Relaxed structures: Li2PdAg

In Li2PdAg, every Ag atom was replaced by Cd or Au. Each began in the structure of Li2PdAg, and the atoms and the lattice relaxed within its symmetry.

Li2PdAg (Fm-3m), relaxed in LDA (VASP):
{"group": "Fm-3m", "cell": {"a": 5.916}, "sites": [["Ag", "4b", 0, 0, 0.5], ["Li", "8c", 0.25, 0.25, 0.25], ["Pd", "4a", 0, 0, 0]]}

Li2PdAg (Fm-3m), relaxed in PBE (GPAW):
{"group": "Fm-3m", "cell": {"a": 6.155}, "sites": [["Ag", "4b", 0, 0, 0.5], ["Li", "8c", 0.25, 0.25, 0.25], ["Pd", "4a", 0, 0, 0]]}

Li2PdAg (Fm-3m), relaxed in r2SCAN (GPAW):
{"group": "Fm-3m", "cell": {"a": 6.084}, "sites": [["Ag", "4b", 0, 0, 0.5], ["Li", "8c", 0.25, 0.25, 0.25], ["Pd", "4a", 0, 0, 0]]}

Li2PdCd (Fm-3m), relaxed in LDA (VASP):
{"group": "Fm-3m", "cell": {"a": 6.057}, "sites": [["Cd", "4b", 0, 0, 0.5], ["Li", "8c", 0.25, 0.25, 0.25], ["Pd", "4a", 0, 0, 0]]}

Li2PdCd (Fm-3m), relaxed in PBE (GPAW):
{"group": "Fm-3m", "cell": {"a": 6.282}, "sites": [["Cd", "4b", 0, 0, 0.5], ["Li", "8c", 0.25, 0.25, 0.25], ["Pd", "4a", 0, 0, 0]]}

Li2PdAu (Fm-3m), relaxed in LDA (VASP):
{"group": "Fm-3m", "cell": {"a": 5.881}, "sites": [["Au", "4b", 0, 0, 0.5], ["Li", "8c", 0.25, 0.25, 0.25], ["Pd", "4a", 0, 0, 0]]}

Li2PdAu (Fm-3m), relaxed in PBE (GPAW):
{"group": "Fm-3m", "cell": {"a": 6.105}, "sites": [["Au", "4b", 0, 0, 0.5], ["Li", "8c", 0.25, 0.25, 0.25], ["Pd", "4a", 0, 0, 0]]}

Li2PdAu (Fm-3m), relaxed in r2SCAN (GPAW):
{"group": "Fm-3m", "cell": {"a": 6.038}, "sites": [["Au", "4b", 0, 0, 0.5], ["Li", "8c", 0.25, 0.25, 0.25], ["Pd", "4a", 0, 0, 0]]}

Li2PdCd (Fm-3m), held on the lattice of Li2PdAg, relaxed in LDA (VASP):
{"group": "Fm-3m", "cell": {"a": 5.916}, "sites": [["Cd", "4b", 0, 0, 0.5], ["Li", "8c", 0.25, 0.25, 0.25], ["Pd", "4a", 0, 0, 0]]}

Li2PdCd (Fm-3m), held on the lattice of Li2PdAg, relaxed in PBE (GPAW):
{"group": "Fm-3m", "cell": {"a": 6.155}, "sites": [["Cd", "4b", 0, 0, 0.5], ["Li", "8c", 0.25, 0.25, 0.25], ["Pd", "4a", 0, 0, 0]]}

Li2PdCd (Fm-3m), held on the lattice of Li2PdAg, relaxed in r2SCAN (GPAW):
{"group": "Fm-3m", "cell": {"a": 6.084}, "sites": [["Cd", "4b", 0, 0, 0.5], ["Li", "8c", 0.25, 0.25, 0.25], ["Pd", "4a", 0, 0, 0]]}
